Crystal record: CdCoMn4O8 (F-43m)

The starting structure is that of CoZnFe4O8 (F-43m), with Fe replaced by Mn, and Zn replaced by Cd.

VASP relaxed the atoms and the lattice in PBE+U, with PBE PAW potentials (O, Mn_pv, Co, Cd), a 520 eV cutoff, Gaussian smearing of 0.05 eV, U = 3.9 eV on Mn d, U = 3.32 eV on Co d and 5×5×5 k-points along the computed cell's own vectors. r2SCAN was run once at that geometry, with no U, from the same starting spins. The spins are collinear and spin–orbit coupling is left out, so no moment has an orbital part. An atom's moment is the part within a sphere round it, so the atoms' moments needn't add up to the cell's. In a test, such moments on V to Ni lay typically 0.2 to 0.4 μB from measured ordered moments. In a test, a search of spin orders like the one below ended with antiparallel spins for three in four known antiferromagnets, and with parallel ones for seven in eight ferromagnets.

Computing times, on virtual CPUs of a shared Intel Xeon server
Method | k-points | Work | Runs | Total CPU time
PBE+U (VASP) | 5×5×5 | 1 cell of 14 atoms, relaxed | 15 | 4.3 h
r2SCAN (VASP) | 5×5×5 | 1 cell of 14 atoms, fixed geometry | 1 | 21 min
A total includes any relaxation, mostly from another method's geometry, and further runs for band edges, spin states, other properties or references, whose cells and meshes can differ.

A machine-learned potential finds that the relaxed structure, once disturbed, distorts and gains about 55 meV per atom or more. In a metal, r2SCAN tends to overstate moments. The PBE+U formation energy is against the pure elements, each relaxed by the same method but with no U on Mn or Co. It includes the fitted corrections of Wang et al. (2021) that the Materials Project uses: −0.687 eV for each O, −1.668 eV for each Mn and −1.638 eV for each Co. In a test on known compounds, such values lay typically 0.05 eV per atom from measured enthalpies, and over 0.18 in one case of ten. It doesn't show whether the crystal is stable against other compounds.

Net spin moment of the 14-atom cell: PBE+U gives 13.00 μB, r2SCAN gives 13.00 μB
Formation energy: PBE+U gives −1.782 eV/atom
Volume: PBE+U gives 11.88 Å³ per atom

In PBE+U the state given has antiparallel spins that don't cancel, and no gap or one of under 0.1 eV. Its spins started with sizes of 5 μB on Mn and 0.6 μB on Co. The crystal was first relaxed from a start with parallel spins, and two other patterns of signs were then tried at that geometry. The lower lay 44 meV per atom of Co or Mn below the first state, so it was relaxed in its turn and is the one given. The first had parallel spins, with a net moment of 19.00 μB for this cell. An order that wasn't tried may lie lower. The relaxation kept the symmetry of the atoms and their starting spins. Any distortions of under 0.02 Å were then averaged out.

The crystal is cubic, F-43m (No. 216), with a = 8.729 Å. These and the sites are of the conventional cell, and the computed one has 14 atoms.

Element | Site | Position | Spin moment in PBE+U (μB) | Spin moment in r2SCAN (μB)
O | 16e | 0.1433, 0.1433, 0.8567 | −0.13 | −0.03
O | 16e | 0.1149, 0.1149, 0.3851 | −0.13 | −0.08
Mn | 16e | 0.1242, 0.1242, 0.6242 | 4.08 | 3.88
Co | 4c | 1/4, 1/4, 1/4 | −2.66 | −2.61
Cd | 4a | 0, 0, 0 | 0.04 | 0.04